Relaxed structures: Hf2PdNi9

One point defect at a time was put into Hf2PdNi9: Ni vacancy (site 3 of 4); Ni vacancy (site 4 of 4); Pd vacancy. The perfect cell has 48 atoms. Its lattice was held, and the atoms relaxed.

Hf2PdNi9 (P4/mmm), spin-polarized, relaxed in r2SCAN:
{"group": "P4/mmm", "cell": {"a": 3.668, "c": 10.993}, "sites": [["Hf", "2g", 0, 0, 0.3294], ["Ni", "1c", 0.5, 0.5, 0], ["Ni", "2e", 0, 0.5, 0.5], ["Ni", "2h", 0.5, 0.5, 0.3328], ["Ni", "4i", 0, 0.5, 0.1627], ["Pd", "1a", 0, 0, 0]]}

Hf2PdNi9 (P4/mmm), spin-polarized, relaxed in PBEsol:
{"group": "P4/mmm", "cell": {"a": 3.653, "c": 10.92}, "sites": [["Hf", "2g", 0, 0, 0.3289], ["Ni", "1c", 0.5, 0.5, 0], ["Ni", "2e", 0, 0.5, 0.5], ["Ni", "2h", 0.5, 0.5, 0.332], ["Ni", "4i", 0, 0.5, 0.163], ["Pd", "1a", 0, 0, 0]]}

A neutral Ni vacancy (site 3 of 4) in Hf2PdNi9 (P4/mmm), 48-atom cell, spin-polarized, relaxed in r2SCAN:
{"group": "I4mm", "cell": {"a": 7.335, "c": 21.986}, "sites": [["Hf", "8c", 0.2417, 0.2417, 0.4147], ["Hf", "8c", 0.2488, 0.2488, 0.0853], ["Ni", "2a", 0, 0, 0.0832], ["Ni", "2a", 0, 0, 0.2501], ["Ni", "2a", 0, 0, 0.5824], ["Ni", "2a", 0, 0, 0.7506], ["Ni", "2a", 0, 0, 0.9165], ["Ni", "4b", 0, 0.5, 0.0844], ["Ni", "4b", 0, 0.5, 0.2496], ["Ni", "4b", 0, 0.5, 0.4163], ["Ni", "8d", 0, 0.2485, 0.8331], ["Ni", "8d", 0, 0.2496, 0.6682], ["Ni", "8d", 0, 0.2497, 0.9988], ["Ni", "8d", 0, 0.2507, 0.169], ["Ni", "8d", 0, 0.2516, 0.3296], ["Ni", "8d", 0, 0.2525, 0.5012], ["Pd", "8c", 0.2479, 0.2479, 0.7501]]}

A neutral Ni vacancy (site 3 of 4) in Hf2PdNi9 (P4/mmm), 48-atom cell, spin-polarized, relaxed in PBEsol:
{"group": "I4mm", "cell": {"a": 7.306, "c": 21.841}, "sites": [["Hf", "8c", 0.2411, 0.2411, 0.4144], ["Hf", "8c", 0.2486, 0.2486, 0.0855], ["Ni", "2a", 0, 0, 0.0835], ["Ni", "2a", 0, 0, 0.2505], ["Ni", "2a", 0, 0, 0.5827], ["Ni", "2a", 0, 0, 0.7506], ["Ni", "2a", 0, 0, 0.9162], ["Ni", "4b", 0, 0.5, 0.0847], ["Ni", "4b", 0, 0.5, 0.2494], ["Ni", "4b", 0, 0.5, 0.4161], ["Ni", "8d", 0, 0.2489, 0.8333], ["Ni", "8d", 0, 0.2493, 0.6681], ["Ni", "8d", 0, 0.2497, 0.9987], ["Ni", "8d", 0, 0.2503, 0.1689], ["Ni", "8d", 0, 0.2522, 0.5013], ["Ni", "8d", 0, 0.2531, 0.3298], ["Pd", "8c", 0.2479, 0.2479, 0.7501]]}

A neutral Ni vacancy (site 4 of 4) in Hf2PdNi9 (P4/mmm), 48-atom cell, spin-polarized, relaxed in r2SCAN:
{"group": "Imm2", "cell": {"a": 7.335, "b": 7.335, "c": 21.986}, "sites": [["Hf", "4c", 0.24, 0.5, 0.4099], ["Hf", "4c", 0.2468, 0.5, 0.9158], ["Hf", "4c", 0.2481, 0, 0.5854], ["Hf", "4c", 0.2489, 0, 0.0851], ["Ni", "2a", 0, 0, 0.1685], ["Ni", "2a", 0, 0, 0.3323], ["Ni", "2a", 0, 0, 0.501], ["Ni", "2a", 0, 0, 0.6721], ["Ni", "2a", 0, 0, 0.8295], ["Ni", "2a", 0, 0, 0.9974], ["Ni", "2b", 0, 0.5, 0.0007], ["Ni", "2b", 0, 0.5, 0.1686], ["Ni", "2b", 0, 0.5, 0.4984], ["Ni", "2b", 0, 0.5, 0.6683], ["Ni", "2b", 0, 0.5, 0.8315], ["Ni", "4d", 0, 0.2427, 0.2497], ["Ni", "4d", 0, 0.2441, 0.9163], ["Ni", "4d", 0, 0.2444, 0.4176], ["Ni", "4d", 0, 0.2453, 0.7499], ["Ni", "4d", 0, 0.2503, 0.0834], ["Ni", "4d", 0, 0.2517, 0.5837], ["Ni", "8e", 0.2446, 0.2578, 0.8311], ["Ni", "8e", 0.2495, 0.247, 0.9993], ["Ni", "8e", 0.25, 0.2531, 0.1692], ["Pd", "4c", 0.2321, 0.5, 0.2551], ["Pd", "4c", 0.248, 0.5, 0.7491]]}

A neutral Ni vacancy (site 4 of 4) in Hf2PdNi9 (P4/mmm), 48-atom cell, spin-polarized, relaxed in PBEsol:
{"group": "Imm2", "cell": {"a": 7.306, "b": 7.306, "c": 21.841}, "sites": [["Hf", "4c", 0.2393, 0, 0.4095], ["Hf", "4c", 0.2457, 0, 0.9155], ["Hf", "4c", 0.248, 0.5, 0.5857], ["Hf", "4c", 0.2486, 0.5, 0.0853], ["Ni", "2a", 0, 0, 0.0008], ["Ni", "2a", 0, 0, 0.1689], ["Ni", "2a", 0, 0, 0.4984], ["Ni", "2a", 0, 0, 0.6683], ["Ni", "2a", 0, 0, 0.8314], ["Ni", "2b", 0, 0.5, 0.1684], ["Ni", "2b", 0, 0.5, 0.3325], ["Ni", "2b", 0, 0.5, 0.5009], ["Ni", "2b", 0, 0.5, 0.6713], ["Ni", "2b", 0, 0.5, 0.8303], ["Ni", "2b", 0, 0.5, 0.9973], ["Ni", "4d", 0, 0.2483, 0.584], ["Ni", "4d", 0, 0.2495, 0.0838], ["Ni", "4d", 0, 0.2536, 0.7501], ["Ni", "4d", 0, 0.2549, 0.2505], ["Ni", "4d", 0, 0.2562, 0.9157], ["Ni", "4d", 0, 0.2564, 0.4172], ["Ni", "8e", 0.247, 0.243, 0.8313], ["Ni", "8e", 0.2495, 0.2531, 0.9992], ["Ni", "8e", 0.2499, 0.2476, 0.1691], ["Pd", "4c", 0.2355, 0, 0.2544], ["Pd", "4c", 0.2487, 0, 0.7492]]}

A neutral Pd vacancy in Hf2PdNi9 (P4/mmm), 48-atom cell, spin-polarized, relaxed in r2SCAN:
{"group": "I4/mmm", "cell": {"a": 7.335, "c": 21.986}, "sites": [["Hf", "4e", 0, 0, 0.1654], ["Hf", "4e", 0, 0, 0.3347], ["Hf", "8g", 0, 0.5, 0.162], ["Ni", "8h", 0.2484, 0.2484, 0], ["Ni", "16m", 0.2496, 0.2496, 0.1657], ["Ni", "16n", 0, 0.2406, 0.0773], ["Ni", "16n", 0, 0.2488, 0.4191], ["Ni", "16n", 0, 0.2528, 0.2499], ["Pd", "2b", 0, 0, 0.5], ["Pd", "4c", 0, 0.5, 0]]}

A neutral Pd vacancy in Hf2PdNi9 (P4/mmm), 48-atom cell, spin-polarized, relaxed in PBEsol:
{"group": "I4/mmm", "cell": {"a": 7.306, "c": 21.841}, "sites": [["Hf", "4e", 0, 0, 0.1651], ["Hf", "4e", 0, 0, 0.335], ["Hf", "8g", 0, 0.5, 0.1619], ["Ni", "8h", 0.2487, 0.2487, 0], ["Ni", "16m", 0.2497, 0.2497, 0.1656], ["Ni", "16n", 0, 0.2416, 0.0777], ["Ni", "16n", 0, 0.2491, 0.4191], ["Ni", "16n", 0, 0.2525, 0.25], ["Pd", "2b", 0, 0, 0.5], ["Pd", "4c", 0, 0.5, 0]]}
